Crystal record: As4O3S3 (C2)

As4O3S3 was built from Sb4O3S3 (C2; itself made from Au2O3 by substitution) by replacing Sb by As.

Method
Our DFT code relaxed the cell in PBE+D3(BJ), with our DFT code's soft PAW datasets, plane waves to 420 eV, Gaussian smearing of 0.02 eV. That geometry also served for the hybrid HSE06@PBE (GPAW). A copy was also relaxed with the machine-learned potential MACE-MPA-0+D3(BJ).

Computing times, on virtual CPUs of a shared Intel Xeon (Granite Rapids) server
Method | k-points | One run
PBE+D3(BJ) (our DFT code) | 7×7×3 | 2.3 min on 1 CPU
r2SCAN+D3(BJ)-ATM (our DFT code) | 7×7×3 | 1.8 min on 1 CPU
HSE06@PBE (GPAW) | 4×4×2 | not given
MACE-MPA-0+D3(BJ) | n/a | under 1 s on 1 CPU
One run is the wall time to compute the 10-atom cell from scratch, at fixed geometry with those k-points, plus any analysis of its bands, orbitals and charges, which differs between methods.

The cell's proportions changed by 25% as it relaxed. The formation energy's elemental references include the S8 molecule.

Structure
{"space_group": "C2 (No. 5)", "abc_angstrom": [9.91, 4.53, 10.212], "angles": [90, 118.63, 90], "sites": [["O", "2b", 0, 0.7064, 0.5], ["O", "4c", 0.2536, 0.7461, 0.0833], ["S", "2a", 0, 0.2886, 0], ["S", "4c", 0.1454, 0.0753, 0.3564], ["As", "4c", 0.3719, 0.0617, 0.0945], ["As", "4c", 0.3238, 0.4374, 0.4131]]}

Properties
Property | Method and value
Band gap (eV) | PBE+D3(BJ) gives 2.08, HSE06@PBE gives 3.00
Formation energy (eV/atom) | PBE+D3(BJ) gives −0.621, MACE-MPA-0+D3(BJ) gives −0.681
Volume per atom (Å³) | PBE+D3(BJ) gives 20.12, MACE-MPA-0+D3(BJ) gives 20.58
Bulk modulus (GPa) | PBE+D3(BJ) gives 18, MACE-MPA-0+D3(BJ) gives 22

In PBE+D3(BJ) the gap is indirect; the valence edge is mainly S p and O p; the conduction edge is mainly As p and S p.

Stability
At 0 K, PBE+D3(BJ) finds no imaginary vibration at the zone centre, though MACE-MPA-0+D3(BJ) finds a vibration that is very soft or unstable.